HfSnS4 (P21/m)

This crystal was derived from HfTiO4 (P21/m; itself made from HfO2 by substitution) by replacing O by S, then replacing Ti by Sn.

How was it computed?
We optimised the atoms and lattice with plane-wave PBEsol in our DFT code, keeping the symmetry. We then ran G0W0@PBE (VASP) on the result. For comparison we relaxed it with the machine-learned potential PET-OMat-S.

Computing times, on virtual CPUs of a shared Intel Xeon (Granite Rapids) server
Method | k-points | One run
PBEsol (our DFT code) | 4×7×3 | 80 s on 1 CPU
r2SCAN (our DFT code) | 4×7×3 | 99 s on 1 CPU
HSE06 (our DFT code) | 2×4×2 | 6.5 min on 1 CPU
G0W0@PBE (VASP) | 2×3×1 | not given
PET-OMat-S | n/a | under 1 s on 1 CPU
One run is the wall time to compute the 12-atom cell from scratch, at fixed geometry with those k-points, plus any analysis of its bands, orbitals and charges, which differs between methods.

A machine-learned potential finds that this structure, once disturbed, distorts and gains at least 46 meV per atom. The G0W0@PBE k-mesh misses a band edge, which was reached by a step of 0.33 eV along the PBEsol bands. The formation energy's elemental references include the S8 molecule.

Where are the atoms?
The crystal is monoclinic (P21/m). Its primitive cell in fractional coordinates:
a, b, c = 7.116, 3.726, 9.496 Å; α, β, γ = 90°, 104.58°, 90°
S 0.3856 0.75 0.845
S 0.6144 0.25 0.155
S 0.8177 0.25 0.907
S 0.6635 0.75 0.6188
S 0.9618 0.75 0.3546
S 0.0382 0.25 0.6454
S 0.3365 0.25 0.3812
S 0.1823 0.75 0.093
Sn 0.414 0.25 0.6679
Sn 0.586 0.75 0.3321
Hf 0.014 0.75 0.8232
Hf 0.986 0.25 0.1768

What does the calculation predict?
Property | PBEsol | G0W0@PBE | PET-OMat-S
Band gap (eV) | 0.16 | 0.56 | n/a
Formation energy (eV/atom) | −0.893 | n/a | −0.817
Volume per atom (Å³) | 20.30 | n/a | 21.52
Bulk modulus (GPa) | 61 | n/a | n/a

What is known of its stability?
At 0 K, PBEsol finds no imaginary vibration at the zone centre, though PET-OMat-S finds it unstable against strain.